Relaxed structures: Ga3Al2P2As3

The amount of Fe in Ga3Al2P2As3 was varied, by putting it in place of one Ga atom (site 2 of 2) in cells of 50 and 20 atoms. In each cell the atoms and the lattice relaxed.

Fe substituting for Ga (site 2 of 2) in Ga3Al2P2As3 (Imm2), 6.67% Fe, spin-polarized, relaxed in PBE (VASP):
50
Lattice="-7.9479 0 5.6506 3.9782 0 11.307 -5.963 9.9696 -2.8282" pbc="T T T"
Ga -7.953 7.984 0.054
Ga -3.975 7.982 0.055
As -1.903 0 1.393
As -5.962 3.995 1.405
As -1.986 3.985 1.409
P -9.945 8.004 1.415
P -5.964 8.001 1.418
Al -9.935 6.056 2.789
Al -5.965 6.052 2.789
Ga -5.974 2.003 2.887
Ga -1.99 1.985 2.883
P -3.982 1.966 4.244
P -0.001 1.969 4.247
As -7.948 5.974 4.241
As -3.974 5.971 4.234
Ga -4.011 0 5.61
Ga -0.003 0 5.607
Al -7.947 3.9 5.606
Al -3.972 3.914 5.618
Al -0.002 3.918 5.617
Ga -7.946 7.972 5.711
Ga -3.958 7.965 5.712
As -6.049 0 7.048
As -2.003 0 7.074
As 1.993 0 7.08
As -5.962 3.988 7.063
As -1.985 3.996 7.069
P -9.933 8.001 7.068
P -5.952 8.001 7.067
P -1.986 8.037 7.093
Al -9.935 6.047 8.436
Al -5.957 6.053 8.439
Al -1.984 6.07 8.434
Ga -5.96 1.988 8.534
Ga -1.983 1.997 8.539
Ga 2.005 2.004 8.54
P -3.97 1.968 9.897
P 0.011 1.969 9.895
As -7.947 5.975 9.884
As -3.971 5.984 9.888
As 0.001 5.982 9.891
Ga -3.961 0 11.26
Ga 0.037 0 11.261
Al -3.972 3.923 11.264
Al 0.006 3.917 11.267
Ga -7.959 7.967 11.366
As -1.965 0 12.733
As -5.958 3.999 12.713
P -3.971 1.932 15.571
Fe -3.969 0 16.862

Fe substituting for Ga (site 2 of 2) in Ga3Al2P2As3 (Imm2), 16.7% Fe, spin-polarized, relaxed in PBE (VASP):
20
Lattice="3.945 0 -5.652 3.9566 0 5.6603 1.9783 -9.9631 2.8301" pbc="T T T"
Ga 5.933 -1.991 -2.757
As 3.952 -5.977 -1.409
P 3.949 -1.969 -1.402
Al 3.953 -3.917 -0.031
Ga 3.948 0 -0.04
Ga 3.946 -7.973 0.068
Ga 7.912 -7.972 0.073
P 5.927 -7.994 1.429
As 1.973 -3.99 1.417
As 5.93 -3.986 1.421
As 1.89 0 1.401
As 6.008 0 1.403
Al 1.98 -6.065 2.779
Al 5.931 -6.046 2.799
Ga 5.924 -1.99 2.898
As 3.951 -5.973 4.247
P 3.953 -1.919 4.278
Al 3.958 -3.898 5.61
Fe 3.957 0 5.567
P 5.931 -8.044 7.108
